Relaxed structures: CaGa2

In CaGa2, every Ca atom was replaced by Sr, La or Er. Each began in the structure of CaGa2, and the atoms and the lattice relaxed within its symmetry.

CaGa2 (P6/mmm), unstable to distortion according to a learned potential, relaxed in PBE+D3 (CP2K):
{"group": "P6/mmm", "cell": {"a": 4.353, "c": 4.061}, "sites": [["Ca", "1a", 0, 0, 0], ["Ga", "2d", "1/3", "2/3", 0.5]]}

LaGa2 (P6/mmm), relaxed in PBE+D3 (CP2K):
{"group": "P6/mmm", "cell": {"a": 4.309, "c": 4.398}, "sites": [["Ga", "2d", "1/3", "2/3", 0.5], ["La", "1a", 0, 0, 0]]}

ErGa2 (P6/mmm), spin-polarized, relaxed in PBEsol (VASP):
{"group": "P6/mmm", "cell": {"a": 4.362, "c": 3.538}, "sites": [["Er", "1a", 0, 0, 0], ["Ga", "2d", "1/3", "2/3", 0.5]]}

ErGa2 (P6/mmm), spin-polarized, relaxed in r2SCAN (VASP) (doubtful: it relaxed to a cell whose proportions differ from the given one's by over 8%):
{"group": "P6/mmm", "cell": {"a": 4.182, "c": 4.213}, "sites": [["Er", "1a", 0, 0, 0], ["Ga", "2d", "1/3", "2/3", 0.5]]}

SrGa2 (P6/mmm), held on the lattice of CaGa2, relaxed in PBEsol (VASP):
{"group": "P6/mmm", "cell": {"a": 4.315, "c": 3.998}, "sites": [["Ga", "2d", "1/3", "2/3", 0.5], ["Sr", "1a", 0, 0, 0]]}

SrGa2 (P6/mmm), held on the lattice of CaGa2, relaxed in r2SCAN (VASP) (doubtful: it relaxed to a cell whose proportions differ from the given one's by over 8%):
{"group": "P6/mmm", "cell": {"a": 4.252, "c": 4.371}, "sites": [["Ga", "2d", "1/3", "2/3", 0.5], ["Sr", "1a", 0, 0, 0]]}
